Relaxed structures from a DFT study of Te on Sb's site in GaSb (F-43m)

They can include metastable forms, forms that only their symmetry keeps from distorting, and reference structures, such as a clean host or a free molecule. Many lattices were held, and may come from another functional.

A supercell with the defect (32 Ga, 31 Sb and 1 Te atoms, charge +1), relaxed in r2SCAN:
64
Lattice="0 12.2716 0 -12.2716 0 0 0 0 12.2716" pbc="T T T"
Ga -6.124 -0.001 0
Ga -3.082 3.068 0.001
Ga -0.001 6.149 0
Ga -9.204 9.191 0.001
Te -10.737 1.534 1.533
Sb -4.602 1.534 1.534
Sb -1.544 4.613 1.515
Sb -10.738 7.67 1.534
Sb -4.601 7.67 1.534
Sb -7.66 10.729 1.517
Sb -1.542 10.731 1.55
Sb -7.661 4.612 1.551
Ga -3.081 0 3.068
Ga -6.124 3.068 3.068
Ga -0.061 3.13 3.128
Ga -9.204 6.148 3.069
Ga -3.072 6.139 3.076
Ga -6.133 9.2 3.075
Ga -0.001 9.192 3.068
Ga -9.143 12.212 3.129
Sb -1.542 1.518 4.609
Sb -7.66 1.553 4.611
Sb -10.719 4.612 4.611
Sb -4.602 4.605 4.604
Sb -7.667 7.67 4.604
Sb -1.536 7.671 4.604
Sb -10.755 10.73 4.61
Sb -4.601 10.736 4.604
Ga -0.001 0 6.148
Ga -9.204 3.068 6.15
Ga -3.071 3.074 6.139
Ga -6.134 6.137 6.138
Ga -0.008 6.139 6.139
Ga -9.198 9.201 6.139
Ga -3.071 9.201 6.139
Ga -6.133 12.264 6.139
Sb -10.737 1.534 7.669
Sb -4.601 1.534 7.669
Sb -7.667 4.604 7.67
Sb -1.536 4.604 7.669
Sb -10.737 7.67 7.669
Sb -4.601 7.67 7.67
Sb -7.667 10.736 7.669
Sb -1.535 10.736 7.67
Ga -9.203 0 9.191
Ga -6.133 3.074 9.201
Ga -0.001 3.068 9.191
Ga -9.197 6.139 9.201
Ga -3.071 6.137 9.202
Ga -6.134 9.201 9.202
Ga -0.007 9.2 9.201
Ga -3.071 12.265 9.202
Sb -7.661 1.517 10.729
Sb -1.543 1.555 10.729
Sb -10.756 4.613 10.727
Sb -4.602 4.604 10.735
Sb -7.667 7.671 10.735
Sb -1.536 7.67 10.735
Sb -10.718 10.729 10.727
Sb -4.601 10.736 10.735
Ga -9.145 3.13 12.211
Ga -0.061 12.211 12.209
Ga -6.133 6.138 12.265
Ga -3.071 9.201 12.265

A supercell with the defect (108 Ga, 107 Sb and 1 Te atoms, charge +1), relaxed in r2SCAN:
216
Lattice="0 18.4074 0 -18.4074 0 0 0 0 18.4074" pbc="T T T"
Ga -12.253 0.002 0.002
Ga -3.089 3.068 0
Ga -6.137 6.139 0
Ga -18.405 6.155 0.001
Ga -3.069 9.206 0
Ga -12.269 12.271 -0.001
Ga -15.34 15.323 0.002
Ga -9.202 15.338 0
Te -16.873 1.535 1.533
Sb -10.726 1.534 1.534
Sb -4.614 1.534 1.535
Sb -7.67 4.604 1.534
Sb -1.545 4.612 1.514
Sb -16.874 7.682 1.534
Sb -10.737 7.67 1.534
Sb -4.602 7.67 1.534
Sb -13.804 10.738 1.534
Sb -7.67 10.737 1.534
Sb -1.536 10.737 1.534
Sb -16.874 13.795 1.534
Sb -10.738 13.805 1.534
Sb -4.602 13.805 1.535
Sb -13.796 16.865 1.518
Sb -7.67 16.871 1.534
Sb -13.797 4.612 1.551
Sb -1.548 16.864 1.556
Ga -3.092 0 3.069
Ga -12.254 3.067 3.065
Ga -6.142 3.072 3.071
Ga -0.065 3.129 3.13
Ga -9.202 6.138 3.066
Ga -3.073 6.141 3.076
Ga -15.341 6.155 3.065
Ga -12.269 9.206 3.066
Ga -6.136 9.205 3.069
Ga -0.003 9.21 3.071
Ga -15.336 12.267 3.07
Ga -9.203 12.272 3.069
Ga -3.071 12.269 3.067
Ga -12.266 15.335 3.076
Ga -6.139 15.336 3.066
Ga -0.002 15.319 3.068
Ga -15.281 18.344 3.132
Ga -9.198 18.405 3.071
Sb -7.67 1.534 4.604
Sb -1.546 1.513 4.612
Sb -13.798 1.552 4.61
Sb -16.856 4.611 4.61
Sb -10.735 4.604 4.604
Sb -4.605 4.602 4.603
Sb -13.803 7.673 4.604
Sb -7.67 7.67 4.602
Sb -1.535 7.672 4.603
Sb -16.874 10.738 4.604
Sb -10.737 10.737 4.602
Sb -4.603 10.737 4.603
Sb -13.805 13.802 4.603
Sb -7.67 13.804 4.603
Sb -1.54 13.799 4.607
Sb -16.896 16.862 4.615
Sb -10.735 16.873 4.603
Sb -4.61 16.868 4.608
Ga -6.139 0.001 6.139
Ga -9.202 3.069 6.137
Ga -3.073 3.076 6.14
Ga -12.27 6.138 6.136
Ga -6.137 6.139 6.138
Ga -0.008 6.14 6.14
Ga -15.339 9.206 6.137
Ga -9.202 9.205 6.136
Ga -3.07 9.206 6.138
Ga -12.268 12.27 6.138
Ga -6.136 12.271 6.137
Ga 0.001 12.269 6.138
Ga -15.331 15.335 6.141
Ga -9.202 15.337 6.138
Ga -3.071 15.337 6.138
Ga -12.267 18.4 6.14
Ga -0.002 0.001 6.157
Ga -15.341 3.067 6.153
Sb -16.875 1.534 7.681
Sb -10.738 1.534 7.67
Sb -4.602 1.533 7.671
Sb -13.803 4.604 7.672
Sb -7.67 4.602 7.671
Sb -1.535 4.602 7.673
Sb -16.873 7.669 7.669
Sb -10.737 7.67 7.67
Sb -4.603 7.67 7.671
Sb -13.805 10.737 7.671
Sb -7.67 10.737 7.671
Sb -1.535 10.737 7.671
Sb -16.874 13.805 7.671
Sb -10.737 13.804 7.671
Sb -4.603 13.804 7.672
Sb -13.805 16.873 7.673
Sb -7.67 16.872 7.672
Sb -1.54 16.868 7.676
Ga -9.203 -0.001 9.203
Ga -3.071 0.001 9.206
Ga -12.269 3.069 9.204
Ga -6.136 3.07 9.204
Ga -0.003 3.072 9.209
Ga -15.339 6.138 9.204
Ga -9.202 6.138 9.203
Ga -3.07 6.139 9.205
Ga -12.269 9.205 9.203
Ga -6.136 9.205 9.204
Ga 0 9.204 9.203
Ga -15.336 12.272 9.203
Ga -9.202 12.271 9.204
Ga -3.068 12.271 9.204
Ga -12.268 15.337 9.205
Ga -6.136 15.338 9.205
Ga 0.001 15.337 9.206
Ga -15.336 18.405 9.208
Sb -13.804 1.534 10.737
Sb -7.67 1.533 10.738
Sb -1.536 1.534 10.738
Sb -16.873 4.604 10.738
Sb -10.737 4.602 10.737
Sb -4.603 4.602 10.738
Sb -13.804 7.67 10.737
Sb -7.669 7.67 10.738
Sb -1.534 7.67 10.738
Sb -16.873 10.737 10.738
Sb -10.737 10.737 10.738
Sb -4.602 10.737 10.738
Sb -13.805 13.805 10.738
Sb -7.67 13.804 10.738
Sb -1.535 13.804 10.738
Sb -16.874 16.871 10.738
Sb -10.737 16.873 10.738
Sb -4.603 16.872 10.739
Ga -12.269 0.001 12.269
Ga -6.135 -0.001 12.271
Ga -15.335 3.072 12.265
Ga -9.202 3.07 12.27
Ga -3.069 3.068 12.27
Ga -12.268 6.139 12.269
Ga -6.135 6.138 12.27
Ga 0.002 6.138 12.269
Ga -15.336 9.205 12.27
Ga -9.202 9.205 12.27
Ga -3.067 9.205 12.27
Ga -12.269 12.272 12.27
Ga -6.136 12.271 12.27
Ga 0 12.272 12.271
Ga -15.339 15.338 12.269
Ga -9.202 15.339 12.27
Ga -3.07 15.337 12.27
Ga -0.003 18.404 12.266
Sb -16.873 1.534 13.794
Sb -10.737 1.533 13.806
Sb -4.601 1.534 13.806
Sb -13.804 4.602 13.803
Sb -7.669 4.602 13.805
Sb -1.536 4.605 13.802
Sb -16.873 7.67 13.805
Sb -10.736 7.671 13.805
Sb -4.602 7.67 13.805
Sb -13.805 10.738 13.805
Sb -7.669 10.737 13.805
Sb -1.534 10.737 13.805
Sb -16.873 13.806 13.806
Sb -10.737 13.805 13.805
Sb -4.603 13.804 13.805
Sb -13.803 16.871 13.803
Sb -7.67 16.873 13.805
Sb -1.535 16.872 13.804
Ga -15.34 0.003 15.321
Ga -9.202 0.001 15.337
Ga -18.405 3.067 15.32
Ga -12.266 3.077 15.334
Ga -6.137 3.068 15.336
Ga -15.329 6.142 15.333
Ga -9.201 6.139 15.336
Ga -3.068 6.138 15.337
Ga -12.268 9.207 15.336
Ga -6.135 9.205 15.337
Ga 0.002 9.206 15.337
Ga -15.339 12.271 15.337
Ga -9.202 12.272 15.337
Ga -3.07 12.27 15.336
Ga -12.27 15.339 15.338
Ga -6.137 15.337 15.336
Ga -0.008 15.335 15.335
Ga -3.072 18.4 15.335
Sb -13.796 1.517 16.865
Sb -7.67 1.534 16.872
Sb -1.544 1.554 16.865
Sb -16.892 4.613 16.863
Sb -10.734 4.603 16.872
Sb -4.607 4.606 16.87
Sb -13.804 7.673 16.873
Sb -7.669 7.671 16.873
Sb -1.536 7.673 16.871
Sb -16.873 10.738 16.872
Sb -10.737 10.738 16.873
Sb -4.602 10.737 16.873
Sb -13.803 13.803 16.871
Sb -7.67 13.805 16.873
Sb -1.535 13.802 16.873
Sb -16.855 16.865 16.864
Sb -10.735 16.871 16.871
Sb -4.605 16.873 16.873
Ga -15.28 3.13 18.345
Ga -0.064 18.345 18.347
Ga -9.197 3.072 18.403
Ga -12.266 6.142 18.398
Ga -15.335 9.21 18.404
Ga -9.202 9.205 18.404
Ga -6.136 12.272 18.405
Ga -0.002 12.267 18.404
Ga -3.073 15.335 18.399
Ga -6.141 18.405 18.404

A supercell with the defect (32 Ga, 31 Sb and 1 Te atoms, charge +1), relaxed in HSE06 with r2SCAN's correction to the forces for the k-mesh:
64
Lattice="0 12.2056 0 -12.2056 0 0 0 0 12.2056" pbc="T T T"
Ga -6.091 -0.001 -0.001
Ga -3.065 3.052 0
Ga -0.001 6.116 0
Ga -9.155 9.141 0
Te -10.679 1.526 1.525
Sb -4.578 1.526 1.525
Sb -7.619 4.587 1.543
Sb -1.534 4.586 1.508
Sb -10.68 7.628 1.525
Sb -4.577 7.629 1.525
Sb -7.62 10.671 1.508
Sb -1.535 10.672 1.543
Ga -3.065 0 3.052
Ga -6.09 3.052 3.052
Ga -0.061 3.112 3.113
Ga -9.155 6.115 3.052
Ga -3.055 6.106 3.058
Ga -0.001 9.142 3.051
Ga -6.1 9.151 3.058
Ga -9.093 12.145 3.113
Sb -7.619 1.544 4.586
Sb -1.535 1.508 4.586
Sb -10.662 4.586 4.586
Sb -4.577 4.58 4.579
Sb -7.627 7.629 4.579
Sb -1.528 7.629 4.579
Sb -10.697 10.672 4.585
Sb -4.577 10.678 4.579
Ga -0.001 0 6.116
Ga -9.154 3.051 6.116
Ga -3.054 3.058 6.106
Ga -6.101 6.105 6.104
Ga -0.007 6.106 6.106
Ga -9.148 9.152 6.105
Ga -3.054 9.152 6.105
Ga -6.1 12.199 6.106
Sb -10.68 1.526 7.628
Sb -4.577 1.526 7.628
Sb -7.626 4.58 7.628
Sb -1.527 4.58 7.628
Sb -10.68 7.629 7.628
Sb -4.577 7.629 7.628
Sb -7.626 10.678 7.628
Sb -1.528 10.678 7.628
Ga -9.154 0 9.141
Ga 0 3.052 9.142
Ga -6.1 3.058 9.151
Ga -9.148 6.106 9.151
Ga -3.054 6.105 9.152
Ga -6.101 9.153 9.152
Ga -0.007 9.151 9.151
Ga -3.054 12.2 9.152
Sb -7.62 1.509 10.671
Sb -1.534 1.545 10.672
Sb -10.697 4.587 10.671
Sb -4.577 4.58 10.677
Sb -7.626 7.629 10.677
Sb -1.528 7.629 10.677
Sb -10.662 10.672 10.671
Sb -4.577 10.679 10.677
Ga -9.092 3.114 12.144
Ga -0.062 12.145 12.145
Ga -6.1 6.106 12.199
Ga -3.055 9.152 12.199

A supercell with the defect (32 Ga, 31 Sb and 1 Te atoms, charge +1), relaxed in PBEsol with r2SCAN's correction to the forces for the k-mesh:
64
Lattice="0 12.2541 0 -12.2541 0 0 0 0 12.2541" pbc="T T T"
Ga -6.115 -0.001 0
Ga -3.078 3.065 0.001
Ga -0.001 6.14 0
Ga -9.19 9.178 0.001
Te -10.721 1.533 1.529
Sb -4.595 1.531 1.531
Sb -7.649 4.606 1.548
Sb -1.541 4.606 1.513
Sb -10.722 7.659 1.532
Sb -4.595 7.659 1.532
Sb -7.65 10.714 1.515
Sb -1.541 10.715 1.55
Ga -6.114 3.065 3.062
Ga -0.058 3.121 3.12
Ga -9.191 6.139 3.064
Ga -3.066 6.13 3.071
Ga -6.125 9.187 3.071
Ga -0.001 9.178 3.064
Ga -9.134 12.198 3.122
Ga -3.078 12.253 3.065
Sb -1.541 1.513 4.603
Sb -7.649 1.553 4.603
Sb -10.704 4.604 4.604
Sb -4.595 4.597 4.597
Sb -7.657 7.658 4.597
Sb -1.534 7.66 4.598
Sb -10.741 10.715 4.604
Sb -4.596 10.719 4.598
Ga -0.002 -0.001 6.141
Ga -9.191 3.064 6.14
Ga -3.066 3.07 6.129
Ga -6.126 6.128 6.129
Ga -0.007 6.129 6.129
Ga -9.184 9.188 6.129
Ga -3.066 9.188 6.131
Ga -6.126 12.248 6.129
Sb -10.722 1.532 7.658
Sb -4.595 1.531 7.659
Sb -7.656 4.597 7.659
Sb -1.534 4.598 7.658
Sb -10.722 7.659 7.658
Sb -4.595 7.658 7.659
Sb -7.656 10.72 7.658
Sb -1.534 10.72 7.66
Ga -9.19 -0.001 9.178
Ga -6.125 3.069 9.188
Ga 0.001 3.065 9.177
Ga -9.183 6.131 9.187
Ga -3.065 6.128 9.189
Ga -6.124 9.189 9.188
Ga -0.007 9.188 9.189
Ga -3.065 12.248 9.19
Sb -7.65 1.514 10.713
Sb -1.54 1.555 10.714
Sb -10.741 4.607 10.712
Sb -4.595 4.598 10.719
Sb -7.656 7.661 10.72
Sb -1.534 7.659 10.72
Sb -10.703 10.714 10.713
Sb -4.595 10.721 10.72
Ga -9.134 3.123 12.195
Ga -6.124 6.13 12.246
Ga -3.066 9.189 12.247
Ga -0.058 12.198 12.196
